Relaxed structures: AlGa3O6

Biaxial strain was applied to AlGa3O6 in the (0001) plane. Positive strain is tensile. The atoms and the rest of the lattice relaxed, so that the only stress is the imposed one.

AlGa3O6 (R3), -1.5% biaxial strain in the (0001) plane, relaxed in PBE (VASP):
{"group": "R3", "cell": {"a": 4.926, "c": 13.639}, "sites": [["Al", "3a", 0, 0, 0.3496], ["Ga", "3a", 0, 0, 0.1415], ["Ga", "3a", 0, 0, 0.6459], ["Ga", "3a", 0, 0, 0.8548], ["O", "9b", 0.0305, 0.3482, 0.4164], ["O", "9b", 0.0373, 0.6712, 0.9197]]}

AlGa3O6 (R3), -1.5% biaxial strain in the (0001) plane, relaxed in LDA (SIESTA):
{"group": "R3", "cell": {"a": 4.851, "c": 13.326}, "sites": [["Al", "3a", 0, 0, 0.65], ["Ga", "3a", 0, 0, 0.1446], ["Ga", "3a", 0, 0, 0.3552], ["Ga", "3a", 0, 0, 0.8597], ["O", "9b", 0.0051, 0.7054, 0.747], ["O", "9b", 0.0162, 0.3171, 0.2499]]}

AlGa3O6 (R3), +1.5% biaxial strain in the (0001) plane, relaxed in PBE (VASP):
{"group": "R3", "cell": {"a": 5.076, "c": 13.377}, "sites": [["Al", "3a", 0, 0, 0.649], ["Ga", "3a", 0, 0, 0.1433], ["Ga", "3a", 0, 0, 0.356], ["Ga", "3a", 0, 0, 0.8605], ["O", "9b", 0.0043, 0.7049, 0.747], ["O", "9b", 0.0146, 0.3171, 0.2501]]}

AlGa3O6 (R3), +1.5% biaxial strain in the (0001) plane, relaxed in LDA (SIESTA):
{"group": "R3", "cell": {"a": 4.998, "c": 13.046}, "sites": [["Al", "3a", 0, 0, 0.6483], ["Ga", "3a", 0, 0, 0.1426], ["Ga", "3a", 0, 0, 0.3574], ["Ga", "3a", 0, 0, 0.8618], ["O", "9b", 0.0048, 0.7063, 0.7469], ["O", "9b", 0.0147, 0.3153, 0.2497]]}

AlGa3O6 (R3), +3% biaxial strain in the (0001) plane, relaxed in PBE (VASP):
{"group": "R3", "cell": {"a": 5.151, "c": 13.257}, "sites": [["Al", "3a", 0, 0, 0.3515], ["Ga", "3a", 0, 0, 0.1387], ["Ga", "3a", 0, 0, 0.6432], ["Ga", "3a", 0, 0, 0.8575], ["O", "9b", 0.0308, 0.3501, 0.4166], ["O", "9b", 0.0386, 0.6708, 0.9197]]}

AlGa3O6 (R3), +3% biaxial strain in the (0001) plane, relaxed in LDA (SIESTA):
{"group": "R3", "cell": {"a": 5.072, "c": 12.917}, "sites": [["Al", "3a", 0, 0, 0.6476], ["Ga", "3a", 0, 0, 0.1417], ["Ga", "3a", 0, 0, 0.3583], ["Ga", "3a", 0, 0, 0.8627], ["O", "9b", 0.0046, 0.7065, 0.7469], ["O", "9b", 0.0139, 0.3145, 0.2497]]}

AlGa3O6 (R3), +3% biaxial strain in the (0001) plane, other dimensions held, relaxed in PBE (VASP):
{"group": "R3", "cell": {"a": 5.151, "c": 13.505}, "sites": [["Al", "3a", 0, 0, 0.3509], ["Ga", "3a", 0, 0, 0.1394], ["Ga", "3a", 0, 0, 0.6442], ["Ga", "3a", 0, 0, 0.8571], ["O", "9b", 0.0306, 0.35, 0.4164], ["O", "9b", 0.0383, 0.6707, 0.9197]]}

AlGa3O6 (R3), +3% biaxial strain in the (0001) plane, other dimensions held, relaxed in LDA (SIESTA):
{"group": "R3", "cell": {"a": 5.072, "c": 13.183}, "sites": [["Al", "3a", 0, 0, 0.6483], ["Ga", "3a", 0, 0, 0.1423], ["Ga", "3a", 0, 0, 0.3572], ["Ga", "3a", 0, 0, 0.8618], ["O", "9b", 0.0044, 0.7062, 0.7469], ["O", "9b", 0.0136, 0.3144, 0.2499]]}
